Relaxed structures: Ag5Cu4

Films of Ag5Cu4 were cut with (010) or (100) faces. Each has the bulk's composition, and bare surfaces. The in-plane lattice was held at the bulk's, and all atoms relaxed.

The (100) surface of Ag5Cu4 (Fmm2), 7.8 Å film, relaxed in r2SCAN:
36
Lattice="8.2367 0.0082 0 -0.2908 8.2316 0 0 0 18.8269" pbc="T T F"
Ag 4.091 1.444 6.4
Ag 6.58 4.041 6.444
Ag 1.295 4.141 6.4
Ag 3.799 6.723 6.444
Ag 6.675 6.922 6.415
Cu 6.843 1.355 6.634
Cu 1.106 6.888 6.634
Cu 1.158 1.201 6.656
Cu 3.977 4.124 6.758
Ag 5.513 0.019 8.402
Ag 2.622 2.719 8.435
Ag 8.079 2.654 8.448
Cu 5.349 2.758 8.428
Cu 2.562 5.446 8.428
Cu 5.211 5.403 8.433
Ag -0.181 5.51 8.402
Ag 2.359 8.17 8.448
Cu 7.937 8.231 8.493
Cu 3.964 4.111 10.334
Cu 1.238 1.284 10.394
Cu 6.826 1.334 10.399
Ag 4.083 1.398 10.425
Ag 1.249 4.131 10.425
Ag 6.622 4.059 10.379
Ag 3.815 6.765 10.379
Ag 6.595 6.839 10.392
Cu 1.085 6.87 10.399
Cu 0.004 0.004 12.069
Cu 5.369 2.776 12.193
Cu 5.131 5.321 12.171
Cu 2.579 5.467 12.193
Ag 5.559 0.029 12.427
Ag 8.063 2.611 12.383
Ag 2.703 2.803 12.412
Ag -0.172 5.556 12.427
Ag 2.317 8.152 12.383

The (100) surface of Ag5Cu4 (Fmm2), 7.8 Å film, relaxed in PBEsol:
36
Lattice="8.1631 0 0 -0.2963 8.1577 0 0 0 18.8269" pbc="T T F"
Ag 4.045 1.422 6.43
Ag 1.274 4.094 6.43
Ag 6.597 6.841 6.445
Ag 6.526 3.994 6.469
Ag 3.755 6.667 6.469
Cu 6.779 1.331 6.643
Cu 1.084 6.823 6.643
Cu 1.169 1.212 6.668
Cu 3.937 4.082 6.758
Ag 5.459 0.012 8.41
Ag 2.601 2.698 8.448
Cu 5.3 2.724 8.436
Cu 2.53 5.396 8.436
Cu 5.168 5.359 8.437
Ag -0.186 5.456 8.41
Ag 8.006 2.622 8.455
Ag 2.329 8.096 8.455
Cu 7.856 8.147 8.488
Cu 3.923 4.068 10.339
Cu 1.234 1.28 10.39
Cu 6.759 1.317 10.39
Ag 4.044 1.377 10.417
Ag 6.559 4.017 10.372
Ag 1.229 4.091 10.417
Ag 3.776 6.7 10.372
Cu 1.071 6.803 10.39
Ag 6.535 6.776 10.379
Cu 0.003 0.003 12.069
Cu 5.314 2.744 12.184
Cu 5.103 5.291 12.158
Cu 2.549 5.41 12.184
Ag 5.504 0.015 12.397
Ag 7.984 2.588 12.357
Ag 2.664 2.762 12.382
Ag -0.185 5.501 12.397
Ag 2.296 8.073 12.357
